Relaxed structures: ZrO2

The amount of F in ZrO2 was varied, by putting it in place of one O atom in cells of 24, 12 and 6 atoms. In each cell the atoms and the lattice relaxed.

ZrO2 (P42/mnm), relaxed in LDA (ABINIT):
{"group": "P4_2/mnm", "cell": {"a": 4.811, "c": 3.222}, "sites": [["O", "4g", 0.1944, 0.8056, 0], ["Zr", "2b", 0, 0, 0.5]]}

F substituting for O in ZrO2 (P42/mnm), 6.25% F, relaxed in r2SCAN (VASP):
{"group": "Imm2", "cell": {"a": 6.877, "b": 13.058, "c": 6.966}, "sites": [["F", "2a", 0, 0, 0.7003], ["O", "2a", 0, 0, 0.3158], ["O", "2b", 0, 0.5, 0.3023], ["O", "2b", 0, 0.5, 0.6976], ["O", "4d", 0, 0.2504, 0.694], ["O", "4d", 0, 0.2517, 0.3006], ["O", "8e", 0.1929, 0.1235, 0.9997], ["O", "8e", 0.1965, 0.3753, 0.0011], ["Zr", "2a", 0, 0, 0.026], ["Zr", "2b", 0, 0.5, 0.0009], ["Zr", "4d", 0, 0.1349, 0.4891], ["Zr", "4d", 0, 0.2501, 0.9934], ["Zr", "4d", 0, 0.3784, 0.4999]]}

F substituting for O in ZrO2 (P42/mnm), 6.25% F, relaxed in PBEsol (Quantum ESPRESSO):
{"group": "Imm2", "cell": {"a": 6.85, "b": 12.976, "c": 6.94}, "sites": [["F", "2a", 0, 0, 0.2998], ["O", "2a", 0, 0, 0.6842], ["O", "2b", 0, 0.5, 0.3021], ["O", "2b", 0, 0.5, 0.6978], ["O", "4d", 0, 0.2503, 0.306], ["O", "4d", 0, 0.2519, 0.6996], ["O", "8e", 0.1928, 0.1235, 0.0007], ["O", "8e", 0.1964, 0.3753, 0.9988], ["Zr", "2a", 0, 0, 0.974], ["Zr", "2b", 0, 0.5, 0.9986], ["Zr", "4d", 0, 0.1351, 0.511], ["Zr", "4d", 0, 0.2501, 0.0064], ["Zr", "4d", 0, 0.3785, 0.4997]]}

F substituting for O in ZrO2 (P42/mnm), 12.5% F, spin-polarized, relaxed in r2SCAN (VASP):
12
Lattice="4.9488 0.0882 3.2458 0.0882 4.9488 3.2458 -0.0882 -4.9488 3.2458" pbc="T T T"
Zr 0.161 0.161 1.623
O 0.945 -0.946 3.225
O 4.002 1.033 3.266
O 1.033 4.002 3.266
Zr 2.471 2.471 3.375
O 1.475 -3.385 4.869
F 3.436 -1.425 4.869
O 1.441 1.441 4.869
O 3.537 3.537 4.869
Zr 2.471 2.471 6.362
O 4.002 1.033 6.471
Zr 4.895 0.034 8.114

F substituting for O in ZrO2 (P42/mnm), 12.5% F, spin-polarized, relaxed in PBEsol (Quantum ESPRESSO):
12
Lattice="4.9227 0.0806 3.2258 0.0806 4.9227 3.2258 -0.0806 -4.9227 3.2258" pbc="T T T"
Zr 0.144 0.144 1.613
O 0.948 -0.946 3.219
O 3.977 1.029 3.233
O 1.029 3.977 3.233
Zr 2.457 2.457 3.329
O 1.46 -3.382 4.839
F 3.434 -1.408 4.839
O 1.458 1.458 4.839
O 3.49 3.49 4.839
Zr 2.457 2.457 6.349
O 3.977 1.029 6.444
Zr 4.867 0.025 8.065

F substituting for O in ZrO2 (P42/mnm), 25% F, relaxed in r2SCAN (VASP):
6
Lattice="0 0 3.1309 5.0947 0.1812 0 0.1812 5.0947 0" pbc="T T T"
O 4.088 1.164 0
Zr 2.567 2.567 0
O 1.164 4.088 0
Zr 0.111 0.111 1.565
O 1.509 1.509 1.565
F 3.751 3.751 1.565

F substituting for O in ZrO2 (P42/mnm), 25% F, relaxed in PBEsol (Quantum ESPRESSO):
6
Lattice="0 0 3.1054 5.0785 0.1786 0 0.1786 5.0785 0" pbc="T T T"
O 4.073 1.159 0
Zr 2.561 2.561 0
O 1.159 4.073 0
Zr 0.112 0.112 1.553
O 1.507 1.507 1.553
F 3.732 3.732 1.553

F substituting for O in ZrO2 (P42/mnm), 25% F, relaxed in LDA (ABINIT):
6
Lattice="0 0 3.0883 5.0255 0.1629 0 0.1629 5.0255 0" pbc="T T T"
O 4.027 1.133 0
Zr 2.531 2.531 0
O 1.133 4.027 0
Zr 0.103 0.103 1.544
O 1.491 1.491 1.544
F 3.685 3.685 1.544

F substituting for O in ZrO2 (P42/mnm), 25% F, relaxed in r2SCAN+rVV10 (VASP):
6
Lattice="0 0 3.1268 5.0799 0.1753 0 0.1753 5.0799 0" pbc="T T T"
O 4.073 1.155 0
Zr 2.559 2.559 0
O 1.155 4.073 0
Zr 0.108 0.108 1.563
O 1.504 1.504 1.563
F 3.739 3.739 1.563
